Relaxed structures: CoPt2Cu

The amount of Pd in CoPt2Cu was varied, by putting it in place of one Pt atom in cells of 32, 16 and 8 atoms. In each cell the atoms and the lattice relaxed.

CoPt2Cu (Pmmm), spin-polarized, relaxed in PBEsol (our DFT code):
{"group": "Pmmm", "cell": {"a": 2.707, "b": 3.584, "c": 5.411}, "sites": [["Co", "1h", 0.5, 0.5, 0.5], ["Cu", "1f", 0.5, 0.5, 0], ["Pt", "2q", 0, 0, 0.2526]]}

Pd substituting for Pt in CoPt2Cu (Pmmm), 6.25% Pd, spin-polarized, relaxed in PBEsol (our DFT code):
{"group": "Fmm2", "cell": {"a": 10.821, "b": 14.328, "c": 10.822}, "sites": [["Co", "16e", 0.1251, 0.1251, 0.2499], ["Co", "16e", 0.1257, 0.125, 0.7507], ["Cu", "16e", 0.1248, 0.1251, 0], ["Cu", "16e", 0.125, 0.1246, 0.5], ["Pd", "4a", 0, 0, 0.6253], ["Pt", "4a", 0, 0, 0.1257], ["Pt", "4a", 0, 0, 0.373], ["Pt", "4a", 0, 0, 0.8724], ["Pt", "8b", 0.25, 0.25, 0.1261], ["Pt", "8b", 0.25, 0.25, 0.3737], ["Pt", "8c", 0, 0.249, 0.6264], ["Pt", "8c", 0, 0.2498, 0.3739], ["Pt", "8d", 0.2498, 0, 0.6264], ["Pt", "8d", 0.2499, 0, 0.3739]]}

Pd substituting for Pt in CoPt2Cu (Pmmm), 12.5% Pd, spin-polarized, relaxed in PBEsol (our DFT code):
{"group": "Fmm2", "cell": {"a": 7.155, "b": 10.819, "c": 10.823}, "sites": [["Co", "16e", 0.2499, 0.1258, 0.7493], ["Cu", "16e", 0.2497, 0.1248, 0.4999], ["Pd", "4a", 0, 0, 0.3747], ["Pt", "4a", 0, 0, 0.1275], ["Pt", "4a", 0, 0, 0.6268], ["Pt", "4a", 0, 0, 0.8741], ["Pt", "8c", 0, 0.2498, 0.3738], ["Pt", "8c", 0, 0.2499, 0.6261]]}

Pd substituting for Pt in CoPt2Cu (Pmmm), 25% Pd, spin-polarized, relaxed in PBEsol (our DFT code):
8
Lattice="-2.7036 3.5728 0 -2.7036 -3.5728 0 2.7036 0 5.4075" pbc="T T T"
Pt -2.704 0 1.377
Pt 0 0 1.371
Co -1.352 -1.786 2.69
Co -1.352 1.786 2.69
Pt -2.704 0 4.046
Pd 0 0 4.052
Cu -1.352 -1.786 5.406
Cu -1.352 1.786 5.406

Pd substituting for Pt in CoPt2Cu (Pmmm), 25% Pd, spin-polarized, relaxed in PBE (VASP):
8
Lattice="-2.7409 3.6294 0 -2.7409 -3.6294 0 2.7409 0 5.4912" pbc="T T T"
Cu -1.37 -1.815 0
Cu -1.37 1.815 0
Pt -2.741 0 1.403
Pt 0 0 1.391
Co -1.37 -1.815 2.73
Co -1.37 1.815 2.73
Pt -2.741 0 4.106
Pd 0 0 4.114
